Relaxed structures: Sr2GaTaO6

One point defect at a time was put into Sr2GaTaO6: O vacancy; Sr vacancy. The perfect cell has 40 atoms. Its lattice was held, and the atoms relaxed.

Sr2GaTaO6 (Fm-3m), relaxed in r2SCAN:
{"group": "Fm-3m", "cell": {"a": 7.893}, "sites": [["Ga", "4a", 0, 0, 0], ["O", "24e", 0, 0, 0.2498], ["Sr", "8c", 0.25, 0.25, 0.25], ["Ta", "4b", 0, 0, 0.5]]}

Sr2GaTaO6 (Fm-3m), relaxed in r2SCAN+D3(BJ):
{"group": "Fm-3m", "cell": {"a": 7.87}, "sites": [["Ga", "4a", 0, 0, 0], ["O", "24e", 0, 0, 0.2496], ["Sr", "8c", 0.25, 0.25, 0.25], ["Ta", "4b", 0, 0, 0.5]]}

A neutral O vacancy in Sr2GaTaO6 (Fm-3m), 40-atom cell, relaxed in r2SCAN:
{"group": "P4mm", "cell": {"a": 7.893, "c": 7.893}, "sites": [["Ga", "1a", 0, 0, 0.9999], ["Ga", "1b", 0.5, 0.5, 0.074], ["Ga", "2c", 0, 0.5, 0.4975], ["O", "1a", 0, 0, 0.2504], ["O", "1a", 0, 0, 0.7515], ["O", "1b", 0.5, 0.5, 0.7344], ["O", "2c", 0, 0.5, 0.2478], ["O", "2c", 0, 0.5, 0.7457], ["O", "4e", 0, 0.2493, 0.9984], ["O", "4e", 0, 0.2501, 0.4985], ["O", "4f", 0.2498, 0.5, 0.9973], ["O", "4f", 0.2518, 0.5, 0.4815], ["Sr", "4d", 0.2424, 0.2424, 0.2528], ["Sr", "4d", 0.255, 0.255, 0.7588], ["Ta", "1a", 0, 0, 0.5065], ["Ta", "1b", 0.5, 0.5, 0.5], ["Ta", "2c", 0, 0.5, 0.0009]]}

A neutral O vacancy in Sr2GaTaO6 (Fm-3m), 40-atom cell, relaxed in PBEsol:
{"group": "P4mm", "cell": {"a": 7.877, "c": 7.877}, "sites": [["Ga", "1a", 0, 0, 0.0003], ["Ga", "1b", 0.5, 0.5, 0.0754], ["Ga", "2c", 0, 0.5, 0.4975], ["O", "1a", 0, 0, 0.2505], ["O", "1a", 0, 0, 0.7518], ["O", "1b", 0.5, 0.5, 0.7348], ["O", "2c", 0, 0.5, 0.2476], ["O", "2c", 0, 0.5, 0.7455], ["O", "4e", 0, 0.2493, 0.9983], ["O", "4e", 0, 0.2502, 0.4979], ["O", "4f", 0.2501, 0.5, 0.9962], ["O", "4f", 0.2519, 0.5, 0.4797], ["Sr", "4d", 0.2421, 0.2421, 0.2539], ["Sr", "4d", 0.2554, 0.2554, 0.7609], ["Ta", "1a", 0, 0, 0.5069], ["Ta", "1b", 0.5, 0.5, 0.4995], ["Ta", "2c", 0, 0.5, 0.001]]}

A neutral O vacancy in Sr2GaTaO6 (Fm-3m), 40-atom cell, relaxed in r2SCAN+D3(BJ):
{"group": "P4mm", "cell": {"a": 7.87, "c": 7.87}, "sites": [["Ga", "1a", 0, 0, 0.9998], ["Ga", "1b", 0.5, 0.5, 0.0744], ["Ga", "2c", 0, 0.5, 0.4974], ["O", "1a", 0, 0, 0.2503], ["O", "1a", 0, 0, 0.7517], ["O", "1b", 0.5, 0.5, 0.7348], ["O", "2c", 0, 0.5, 0.248], ["O", "2c", 0, 0.5, 0.7456], ["O", "4e", 0, 0.2491, 0.9984], ["O", "4e", 0, 0.2504, 0.4987], ["O", "4f", 0.2502, 0.5, 0.9977], ["O", "4f", 0.2515, 0.5, 0.4817], ["Sr", "4d", 0.2425, 0.2425, 0.2525], ["Sr", "4d", 0.2551, 0.2551, 0.7584], ["Ta", "1a", 0, 0, 0.5064], ["Ta", "1b", 0.5, 0.5, 0.4996], ["Ta", "2c", 0, 0.5, 0.0008]]}

A neutral Sr vacancy in Sr2GaTaO6 (Fm-3m), 40-atom cell, relaxed in r2SCAN:
{"group": "P-43m", "cell": {"a": 7.893}, "sites": [["Ga", "4e", 0.2488, 0.2488, 0.7512], ["O", "12i", 0.0009, 0.2575, 0.7425], ["O", "12i", 0.2511, 0.2511, 0.4995], ["Sr", "1b", 0.5, 0.5, 0.5], ["Sr", "3c", 0, 0.5, 0.5], ["Sr", "3d", 0, 0, 0.5], ["Ta", "4e", 0.2452, 0.2452, 0.2452]]}

A neutral Sr vacancy in Sr2GaTaO6 (Fm-3m), 40-atom cell, relaxed in PBEsol:
{"group": "P-43m", "cell": {"a": 7.877}, "sites": [["Ga", "4e", 0.2488, 0.2488, 0.7512], ["O", "12i", 0.0008, 0.258, 0.742], ["O", "12i", 0.2515, 0.2515, 0.4996], ["Sr", "1b", 0.5, 0.5, 0.5], ["Sr", "3c", 0, 0.5, 0.5], ["Sr", "3d", 0, 0, 0.5], ["Ta", "4e", 0.2458, 0.2458, 0.2458]]}

A neutral Sr vacancy in Sr2GaTaO6 (Fm-3m), 40-atom cell, relaxed in r2SCAN+D3(BJ):
{"group": "P-43m", "cell": {"a": 7.87}, "sites": [["Ga", "4e", 0.2489, 0.2489, 0.7511], ["O", "12i", 0.0012, 0.2575, 0.7425], ["O", "12i", 0.2512, 0.2512, 0.4996], ["Sr", "1b", 0.5, 0.5, 0.5], ["Sr", "3c", 0, 0.5, 0.5], ["Sr", "3d", 0, 0, 0.5], ["Ta", "4e", 0.2451, 0.2451, 0.2451]]}
